Relaxed structures: Ni12P5

One point defect at a time was put into Ni12P5: P vacancy (10-fold site); Ni vacancy (12-fold site). The perfect cell has 34 atoms. Its lattice was held, and the atoms relaxed.

Ni12P5 (P-1), relaxed in PBEsol:
{"group": "P-1", "cell": {"a": 5.006, "b": 6.52, "c": 6.52, "alpha": 81.53, "beta": 67.43, "gamma": 67.43}, "sites": [["Ni", "2i", 0.0619, 0.3038, 0.5738], ["Ni", "2i", 0.0673, 0.0649, 0.2981], ["Ni", "2i", 0.1323, 0.2979, 0.9353], ["Ni", "2i", 0.3652, 0.702, 0.0649], ["Ni", "2i", 0.3652, 0.5738, 0.6962], ["Ni", "2i", 0.4301, 0.9353, 0.7022], ["P", "1a", 0, 0, 0], ["P", "2i", 0.1944, 0.3929, 0.2184], ["P", "2i", 0.4126, 0.7815, 0.3929]]}

A neutral P vacancy (10-fold site) in Ni12P5 (P-1), 34-atom cell, relaxed in PBEsol:
33
Lattice="-4.2571 4.2571 2.5028 4.2571 4.2571 2.5028 4.2571 4.2571 -7.5083" pbc="T T T"
Ni 2.773 5.228 -6.28
Ni 5.249 5.812 -6.269
P 3.494 6.895 -5.046
Ni 5.41 7.974 -4.912
Ni 2.81 5.271 -3.767
Ni 1.557 7.513 -3.753
Ni 5.367 5.715 -3.727
Ni 1.059 3.78 -2.886
Ni 3.815 7.375 -2.677
P 5.973 7.797 -2.613
P 2.669 9.268 -2.613
Ni 4.84 9.666 -2.609
P 0.734 5.91 -2.466
Ni 2.633 5.24 -1.289
Ni -0.978 7.032 -1.278
Ni 3.34 11.129 -1.266
Ni 0.897 1.659 -1.238
Ni 5.208 5.746 -1.218
Ni 1.66 7.527 -1.222
P 3.476 6.851 0.009
P 0.035 8.471 0.035
Ni -0.574 3.146 0.125
P 1.62 3.565 0.098
P -1.713 5.021 0.124
Ni 0.465 5.445 0.069
Ni 3.154 8.982 0.422
Ni -1.145 7.027 1.211
Ni 2.694 5.231 1.261
Ni 1.439 7.406 1.313
Ni -1.112 4.828 2.424
Ni -1.003 6.97 3.753
Ni 1.508 7.486 3.766
P 0.018 8.494 4.975

A neutral P vacancy (10-fold site) in Ni12P5 (P-1), 34-atom cell, relaxed in r2SCAN:
33
Lattice="-4.2657 4.2657 2.517 4.2657 4.2657 2.517 4.2657 4.2657 -7.551" pbc="T T T"
Ni 2.769 5.244 -6.324
Ni 5.262 5.814 -6.308
P 3.497 6.9 -5.076
Ni 5.418 7.974 -4.942
Ni 2.829 5.278 -3.791
Ni 1.556 7.518 -3.779
Ni 5.395 5.714 -3.739
Ni 1.048 3.799 -2.941
Ni 3.835 7.401 -2.739
P 5.992 7.827 -2.636
P 2.669 9.282 -2.635
Ni 4.845 9.692 -2.607
P 0.728 5.926 -2.475
Ni 2.641 5.253 -1.304
Ni -0.991 7.046 -1.282
Ni 3.344 11.158 -1.272
Ni 0.892 1.68 -1.238
Ni 5.216 5.753 -1.219
Ni 1.675 7.537 -1.229
P 3.489 6.859 0.002
P 0.04 8.481 0.035
P 1.634 3.579 0.107
P -1.721 5.038 0.136
Ni 0.469 5.463 0.056
Ni -0.568 3.168 0.174
Ni 3.176 8.986 0.467
Ni -1.152 7.043 1.22
Ni 2.699 5.245 1.267
Ni 1.446 7.422 1.316
Ni -1.123 4.826 2.427
Ni -1.009 6.978 3.783
Ni 1.495 7.499 3.785
P 0.014 8.512 5.004

A neutral Ni vacancy (12-fold site) in Ni12P5 (P-1), 34-atom cell, relaxed in PBEsol:
33
Lattice="-4.2571 4.2571 2.5028 4.2571 4.2571 2.5028 4.2571 4.2571 -7.5083" pbc="T T T"
Ni 5.242 5.735 -6.27
P 3.54 6.861 -5.051
Ni 5.2 5.926 -3.755
Ni 1.599 7.576 -3.763
Ni 6.882 9.499 -3.791
Ni 2.764 5.306 -3.73
Ni 1.147 3.726 -2.634
P 4.255 4.277 -2.501
P 0.756 5.907 -2.519
P 5.9 7.783 -2.452
P 2.584 9.248 -2.483
Ni 4.771 9.67 -2.277
Ni 3.72 7.366 -2.245
Ni 5.291 5.745 -1.256
Ni 3.198 11.313 -1.273
Ni 0.935 1.6 -1.245
Ni 2.676 5.23 -1.211
Ni -0.953 6.877 -1.243
Ni 1.468 7.482 -1.23
Ni 3.105 9.038 -0.213
P 1.672 3.485 -0.018
P -1.629 5.017 0.021
Ni -0.528 3.108 0.118
P 3.469 6.815 0.115
Ni 0.617 5.402 0.23
Ni -0.993 7.011 1.23
Ni 1.636 7.552 1.245
Ni 1.245 3.781 2.189
Ni -1.117 4.748 2.286
P 4.172 4.272 2.446
P 0.766 5.912 2.489
Ni -0.946 6.822 3.74
Ni 1.472 7.515 3.761

A neutral Ni vacancy (12-fold site) in Ni12P5 (P-1), 34-atom cell, relaxed in r2SCAN:
33
Lattice="-4.2657 4.2657 2.517 4.2657 4.2657 2.517 4.2657 4.2657 -7.551" pbc="T T T"
Ni 5.263 5.748 -6.306
P 3.548 6.866 -5.089
Ni 5.204 5.945 -3.774
Ni 1.615 7.593 -3.781
Ni 6.894 9.515 -3.819
Ni 2.775 5.326 -3.748
Ni 1.149 3.739 -2.672
P 4.263 4.284 -2.515
P 0.755 5.926 -2.535
P 5.919 7.803 -2.462
P 2.584 9.268 -2.489
Ni 4.781 9.691 -2.272
Ni 3.733 7.387 -2.237
Ni 5.306 5.751 -1.266
Ni 3.19 11.336 -1.286
Ni 0.923 1.61 -1.25
Ni 2.677 5.24 -1.221
Ni -0.955 6.883 -1.248
Ni 1.469 7.49 -1.231
Ni 3.112 9.058 -0.23
P 1.677 3.493 -0.016
P -1.645 5.024 0.027
Ni -0.528 3.12 0.139
P 3.48 6.83 0.105
Ni 0.614 5.412 0.243
Ni -1.005 7.027 1.233
Ni 1.653 7.564 1.248
Ni 1.243 3.792 2.189
Ni -1.118 4.753 2.275
P 4.199 4.27 2.477
P 0.762 5.93 2.497
Ni -0.945 6.831 3.76
Ni 1.472 7.52 3.785
